Relaxed structures: Nb2Ir9Rh

The amount of Au in Nb2Ir9Rh was varied, by putting it in place of one Ir atom (site 2 of 4) in cells of 48, 24 and 12 atoms. In each cell the atoms and the lattice relaxed.

Nb2Ir9Rh (P4/mmm), relaxed in optB86b-vdW (VASP):
{"group": "P4/mmm", "cell": {"a": 3.888, "c": 11.679}, "sites": [["Ir", "1c", 0.5, 0.5, 0], ["Ir", "2e", 0, 0.5, 0.5], ["Ir", "2h", 0.5, 0.5, 0.333], ["Ir", "4i", 0, 0.5, 0.1655], ["Nb", "2g", 0, 0, 0.3307], ["Rh", "1a", 0, 0, 0]]}

Nb2Ir9Rh (P4/mmm), relaxed in r2SCAN+rVV10 (VASP):
{"group": "P4/mmm", "cell": {"a": 3.883, "c": 11.659}, "sites": [["Ir", "1c", 0.5, 0.5, 0], ["Ir", "2e", 0, 0.5, 0.5], ["Ir", "2h", 0.5, 0.5, 0.3328], ["Ir", "4i", 0, 0.5, 0.1647], ["Nb", "2g", 0, 0, 0.3303], ["Rh", "1a", 0, 0, 0]]}

Nb2Ir9Rh (P4/mmm), relaxed in HSE06 (our DFT code):
{"group": "P4/mmm", "cell": {"a": 3.862, "c": 11.573}, "sites": [["Ir", "1c", 0.5, 0.5, 0], ["Ir", "2e", 0, 0.5, 0.5], ["Ir", "2h", 0.5, 0.5, 0.333], ["Ir", "4i", 0, 0.5, 0.1657], ["Nb", "2g", 0, 0, 0.3299], ["Rh", "1a", 0, 0, 0]]}

Nb2Ir9Rh (P4/mmm), relaxed in LDA (SIESTA):
{"group": "P4/mmm", "cell": {"a": 3.844, "c": 11.542}, "sites": [["Ir", "1c", 0.5, 0.5, 0], ["Ir", "2e", 0, 0.5, 0.5], ["Ir", "2h", 0.5, 0.5, 0.3326], ["Ir", "4i", 0, 0.5, 0.1652], ["Nb", "2g", 0, 0, 0.3308], ["Rh", "1a", 0, 0, 0]]}

Au substituting for Ir (site 2 of 4) in Nb2Ir9Rh (P4/mmm), 2.78% Au, relaxed in r2SCAN (our DFT code):
{"group": "Immm", "cell": {"a": 7.751, "b": 7.778, "c": 23.343}, "sites": [["Au", "2d", 0, 0.5, 0], ["Ir", "2a", 0, 0, 0], ["Ir", "2b", 0, 0.5, 0.5], ["Ir", "2c", 0, 0, 0.5], ["Ir", "4i", 0, 0, 0.1673], ["Ir", "4i", 0, 0, 0.3329], ["Ir", "4j", 0, 0.5, 0.1671], ["Ir", "4j", 0, 0.5, 0.3327], ["Ir", "8m", 0.2475, 0, 0.4157], ["Ir", "8m", 0.2495, 0, 0.2502], ["Ir", "8m", 0.25, 0.5, 0.4162], ["Ir", "8n", 0.2472, 0.2518, 0.5], ["Ir", "16o", 0.25, 0.2501, 0.3325], ["Nb", "8l", 0, 0.2447, 0.0868], ["Nb", "8l", 0, 0.2498, 0.415], ["Rh", "8l", 0, 0.2512, 0.2501]]}

Au substituting for Ir (site 2 of 4) in Nb2Ir9Rh (P4/mmm), 2.78% Au, relaxed in PBEsol (our DFT code):
{"group": "Immm", "cell": {"a": 7.715, "b": 7.739, "c": 23.249}, "sites": [["Au", "2d", 0, 0.5, 0], ["Ir", "2a", 0, 0, 0], ["Ir", "2b", 0, 0.5, 0.5], ["Ir", "2c", 0, 0, 0.5], ["Ir", "4i", 0, 0, 0.1674], ["Ir", "4i", 0, 0, 0.3328], ["Ir", "4j", 0, 0.5, 0.1672], ["Ir", "4j", 0, 0.5, 0.3326], ["Ir", "8m", 0.2476, 0, 0.4156], ["Ir", "8m", 0.2494, 0, 0.2502], ["Ir", "8m", 0.25, 0, 0.0839], ["Ir", "8n", 0.2474, 0.2517, 0.5], ["Ir", "16o", 0.25, 0.2501, 0.3325], ["Nb", "8l", 0, 0.245, 0.0864], ["Nb", "8l", 0, 0.2499, 0.4153], ["Rh", "8l", 0, 0.2511, 0.2501]]}

Au substituting for Ir (site 2 of 4) in Nb2Ir9Rh (P4/mmm), 2.78% Au, relaxed in HSE06 (our DFT code):
{"group": "Immm", "cell": {"a": 7.714, "b": 7.745, "c": 23.21}, "sites": [["Au", "2d", 0, 0.5, 0], ["Ir", "2a", 0, 0, 0], ["Ir", "2b", 0, 0.5, 0.5], ["Ir", "2c", 0, 0, 0.5], ["Ir", "4i", 0, 0, 0.1672], ["Ir", "4i", 0, 0, 0.3333], ["Ir", "4j", 0, 0.5, 0.167], ["Ir", "4j", 0, 0.5, 0.333], ["Ir", "8m", 0.2475, 0, 0.4158], ["Ir", "8m", 0.2496, 0, 0.2501], ["Ir", "8m", 0.25, 0.5, 0.4162], ["Ir", "8n", 0.2473, 0.2517, 0.5], ["Ir", "16o", 0.2499, 0.2499, 0.1674], ["Nb", "8l", 0, 0.2444, 0.0873], ["Nb", "8l", 0, 0.2498, 0.4147], ["Rh", "8l", 0, 0.2513, 0.2501]]}

Au substituting for Ir (site 2 of 4) in Nb2Ir9Rh (P4/mmm), 5.56% Au, relaxed in r2SCAN (our DFT code):
{"group": "Fmmm", "cell": {"a": 7.745, "b": 7.797, "c": 23.398}, "sites": [["Au", "4b", 0, 0, 0.5], ["Ir", "4a", 0, 0, 0], ["Ir", "8d", 0.25, 0, 0.25], ["Ir", "8e", 0.25, 0.25, 0], ["Ir", "8i", 0, 0, 0.1669], ["Ir", "8i", 0, 0, 0.3323], ["Ir", "16j", 0.25, 0.25, 0.1677], ["Ir", "16n", 0.2475, 0, 0.0845], ["Nb", "16m", 0, 0.2444, 0.0869], ["Rh", "8c", 0, 0.25, 0.25]]}

Au substituting for Ir (site 2 of 4) in Nb2Ir9Rh (P4/mmm), 5.56% Au, relaxed in PBEsol (our DFT code):
{"group": "Fmmm", "cell": {"a": 7.709, "b": 7.756, "c": 23.302}, "sites": [["Au", "4b", 0, 0, 0.5], ["Ir", "4a", 0, 0, 0], ["Ir", "8d", 0.25, 0, 0.25], ["Ir", "8e", 0.25, 0.25, 0], ["Ir", "8i", 0, 0, 0.167], ["Ir", "8i", 0, 0, 0.3323], ["Ir", "16j", 0.25, 0.25, 0.1678], ["Ir", "16n", 0.2476, 0, 0.0846], ["Nb", "16m", 0, 0.2448, 0.0865], ["Rh", "8c", 0, 0.25, 0.25]]}

Au substituting for Ir (site 2 of 4) in Nb2Ir9Rh (P4/mmm), 5.56% Au, relaxed in HSE06 (our DFT code):
{"group": "Fmmm", "cell": {"a": 7.704, "b": 7.766, "c": 23.279}, "sites": [["Au", "4b", 0, 0, 0.5], ["Ir", "4a", 0, 0, 0], ["Ir", "8d", 0.25, 0, 0.25], ["Ir", "8e", 0.25, 0.25, 0], ["Ir", "8i", 0, 0, 0.1663], ["Ir", "8i", 0, 0, 0.3319], ["Ir", "16j", 0.25, 0.25, 0.1676], ["Ir", "16n", 0.2475, 0, 0.0844], ["Nb", "16m", 0, 0.2441, 0.0873], ["Rh", "8c", 0, 0.25, 0.25]]}

Au substituting for Ir (site 2 of 4) in Nb2Ir9Rh (P4/mmm), 11.1% Au, relaxed in r2SCAN (our DFT code):
12
Lattice="3.8654 0 0 0 3.9146 0 0 0 11.7723" pbc="T T T"
Rh 0 0 0
Ir 1.933 1.957 0
Ir 1.933 0 1.926
Ir 0 1.957 1.949
Nb 0 0 3.787
Ir 1.933 1.957 3.861
Ir 1.933 0 5.886
Au 0 1.957 5.886
Ir 1.933 1.957 7.911
Nb 0 0 7.985
Ir 1.933 0 9.846
Ir 0 1.957 9.824

Au substituting for Ir (site 2 of 4) in Nb2Ir9Rh (P4/mmm), 11.1% Au, relaxed in PBEsol (our DFT code):
12
Lattice="3.8483 0 0 0 3.8924 0 0 0 11.7205" pbc="T T T"
Rh 0 0 0
Ir 1.924 1.946 0
Ir 1.924 0 1.917
Ir 0 1.946 1.937
Nb 0 0 3.783
Ir 1.924 1.946 3.842
Ir 1.924 0 5.86
Au 0 1.946 5.86
Nb 0 0 7.937
Ir 1.924 1.946 7.878
Ir 1.924 0 9.803
Ir 0 1.946 9.784

Au substituting for Ir (site 2 of 4) in Nb2Ir9Rh (P4/mmm), 11.1% Au, relaxed in optB86b-vdW (VASP):
12
Lattice="3.8747 0 0 0 3.9215 0 0 0 11.8006" pbc="T T T"
Rh 0 0 0
Ir 1.937 1.961 0
Ir 1.937 0 1.932
Ir 0 1.961 1.952
Nb 0 0 3.807
Ir 1.937 1.961 3.873
Ir 1.937 0 5.9
Au 0 1.961 5.9
Ir 1.937 1.961 7.928
Nb 0 0 7.994
Ir 0 1.961 9.848
Ir 1.937 0 9.869

Au substituting for Ir (site 2 of 4) in Nb2Ir9Rh (P4/mmm), 11.1% Au, relaxed in r2SCAN+rVV10 (VASP):
12
Lattice="3.8685 0 0 0 3.9174 0 0 0 11.7862" pbc="T T T"
Rh 0 0 0
Ir 1.934 1.959 0
Ir 1.934 0 1.921
Ir 0 1.959 1.944
Nb 0 0 3.798
Ir 1.934 1.959 3.864
Ir 1.934 0 5.893
Au 0 1.959 5.893
Ir 1.934 1.959 7.922
Nb 0 0 7.988
Ir 0 1.959 9.842
Ir 1.934 0 9.866

Au substituting for Ir (site 2 of 4) in Nb2Ir9Rh (P4/mmm), 11.1% Au, relaxed in HSE06 (our DFT code):
12
Lattice="3.8435 0 0 0 3.9044 0 0 0 11.7061" pbc="T T T"
Rh 0 0 0
Ir 1.922 1.952 0
Ir 1.922 0 1.914
Ir 0 1.952 1.948
Nb 0 0 3.75
Ir 1.922 1.952 3.845
Ir 1.922 0 5.853
Au 0 1.952 5.853
Ir 1.922 1.952 7.861
Nb 0 0 7.956
Ir 1.922 0 9.792
Ir 0 1.952 9.758

Au substituting for Ir (site 2 of 4) in Nb2Ir9Rh (P4/mmm), 11.1% Au, relaxed in LDA (SIESTA):
12
Lattice="3.8341 0 0 0 3.8759 0 0 0 11.6622" pbc="T T T"
Rh 0 0 0
Ir 1.917 1.938 0
Ir 1.917 0 1.906
Ir 0 1.938 1.924
Nb 0 0 3.766
Ir 1.917 1.938 3.821
Ir 1.917 0 5.831
Au 0 1.938 5.831
Ir 1.917 1.938 7.841
Nb 0 0 7.896
Ir 0 1.938 9.738
Ir 1.917 0 9.756
